Relaxed structures from a DFT study of Er on Ti's site in TiO2 (P42/mnm)

They can include metastable forms and reference structures, such as a clean host or a free molecule. Learned potentials proposed many of the starting structures, and made any amorphous part.

A periodic cell (ErO52Ti25, charge -1), relaxed in DD-RSH-CAM:
78
Lattice="9.1927 0 -2.9531 0 4.5963 -8.8593 4.5963 9.1927 0" pbc="T T T"
Ti 6.896 6.884 -10.315
O 10.082 8.29 -10.313
O 8.287 10.052 -10.332
Ti 11.473 11.432 -10.329
O 10.061 12.885 -10.315
O 8.226 5.556 -10.068
Ti 4.613 4.628 -8.853
O 1.549 6.12 -8.857
O 3.247 7.845 -8.856
Ti 4.628 9.203 -8.877
O 5.981 10.657 -8.86
O 7.741 12.419 -8.859
O 12.346 12.361 -8.859
Ti 9.216 4.617 -8.776
O 5.952 6.031 -8.827
O 10.618 6.016 -8.847
O 7.756 7.814 -8.827
Ti 9.155 9.201 -8.848
O 10.562 10.581 -8.846
O 5.47 3.712 -7.401
O 3.709 5.495 -7.361
Ti 6.924 6.885 -7.36
Ti 11.465 6.915 -7.382
Ti 2.334 6.96 -7.374
O 5.499 8.33 -7.393
O 10.075 8.294 -7.374
O 3.703 10.092 -7.383
O 8.293 10.075 -7.376
O 12.894 10.097 -7.441
Ti 6.89 11.544 -7.358
Ti 11.487 11.507 -7.407
O 8.291 5.499 -7.325
O 0.948 3.646 -7.147
O 3.233 3.174 -5.885
O 7.743 3.217 -5.936
Ti 9.181 4.548 -5.865
Ti 4.572 4.59 -5.907
O 6.004 6.001 -5.904
O 10.582 5.983 -5.918
O 3.204 7.801 -5.889
O 7.784 7.782 -5.902
Ti 4.634 9.203 -5.934
Ti 9.193 9.22 -5.907
O 6.04 10.575 -5.876
O 10.545 10.617 -5.929
O 12.825 10.152 -4.696
O 5.496 8.288 -4.484
Ti 2.305 2.265 -4.399
Ti 6.863 2.282 -4.447
O 0.889 3.687 -4.369
O 5.495 3.706 -4.43
O 10.082 3.69 -4.429
O 3.715 5.487 -4.434
O 8.286 5.455 -4.411
Ti 11.444 6.835 -4.437
Ti 6.887 6.875 -4.444
O 10.079 8.287 -4.444
O 8.318 10.075 -4.412
Er 9.155 0.036 -2.951
O 1.446 1.417 -2.953
O 6.053 1.362 -2.951
O 3.223 3.205 -2.964
Ti 4.602 4.613 -2.972
O 10.543 5.935 -2.954
O 6.023 5.979 -2.978
O 12.242 7.662 -2.952
O 3.169 7.765 -2.961
O 7.829 7.757 -2.977
Ti 4.558 9.181 -3.034
O 7.809 3.117 -2.95
Ti 9.171 4.584 -2.93
Ti 9.195 9.133 -2.949
O 5.547 8.241 -1.707
O 3.728 0.904 -1.497
Ti 2.357 2.321 -1.477
O 5.503 3.727 -1.477
O 3.707 5.491 -1.495
Ti 6.857 6.935 -1.486
